SrNb2Pt2 (I4/mmm)

This crystal was modelled from SrNb2Ir2 (I4/mmm) by replacing Ir by Pt.

Our DFT code relaxed the cell in r2SCAN, with our DFT code's soft PAW datasets, plane waves to 500 eV, Gaussian smearing of 0.1 eV. A copy was also relaxed with the hybrid HSE06 (our DFT code), PBEsol (our DFT code) and the hybrid HISS (our DFT code).

Computing times, on virtual CPUs of a shared AMD EPYC server
Method | k-points | One run
r2SCAN (our DFT code) | 8×8×8 | 36 s on 1 CPU
r2SCAN (GPAW) | 8×8×8 | not given
PBEsol (our DFT code) | 8×8×8 | 28 s on 1 CPU
r2SCAN+SOC (our DFT code) | 8×8×8 | 84 s on 1 CPU
HSE06 (our DFT code) | 7×7×7 | 44 s on 4 CPUs
HISS (our DFT code) | 7×7×7 | 54 s on 4 CPUs
PBEsol+DMFT (w2dynamics) | 10×10×10 | not given
One run is the wall time to compute the 5-atom cell from scratch, at fixed geometry with those k-points, plus any analysis of its bands, orbitals and charges, which differs between methods. DMFT's k-points and times are for primitive cells, which can have fewer atoms, and one run covers its bands and all the iterations of its loop.

A machine-learned potential finds that this structure, once disturbed, distorts and gains at least 8 meV per atom. HSE06 tends to make a metal's bands too wide and its moments too large, so a GGA is often nearer to measurement. HISS tends to make a metal's bands too wide and its moments too large, so a GGA is often nearer to measurement. HISS is a doubly range-separated hybrid on PBE, with exact exchange only at middle range. The density of states is a broadened average over interpolated bands, and can be 20% or more from the value at the Fermi level itself.

The crystal is tetragonal (I4/mmm). Its primitive cell in extended XYZ format, in Å:
5
Lattice="0 -4.3066 0 -4.3066 0 0 2.1533 -2.1533 -5.8566" pbc="T T T"
Sr 0 0 0
Nb -2.153 -4.307 -2.928
Nb 0 -2.153 -2.928
Pt -2.153 -2.153 -1.346
Pt 0 -4.307 -4.51

Method | Formation energy (eV/atom) | Volume per atom (Å³) | Density of states at E_F (states/eV per atom) | Highest phonon at Γ (cm⁻¹)
r2SCAN | −0.394 | 21.72 | 1.02 | n/a
HSE06 | −0.339 | 21.50 | 0.77 | n/a
PBEsol | −0.298 | 21.20 | 1.16 | 190
HISS | n/a | 21.41 | 0.70 | n/a

It has no band gap in r2SCAN, and the states at the Fermi level are mainly Nb d. It has none in HSE06 or HISS either. The machine-learned potential SevenNet-0 has no result, as it relaxes the parent to another structure. Dynamical mean-field theory (PBEsol+DMFT in w2dynamics; U = 3 eV and J = 0.48 eV on Nb d) describes the paramagnet at 600 K. Such results depend on U and J. The paramagnet is a Fermi liquid. It has a mass enhancement of 1.2 and no large unscreened d moment.

At 0 K, PBEsol finds it unstable against strain.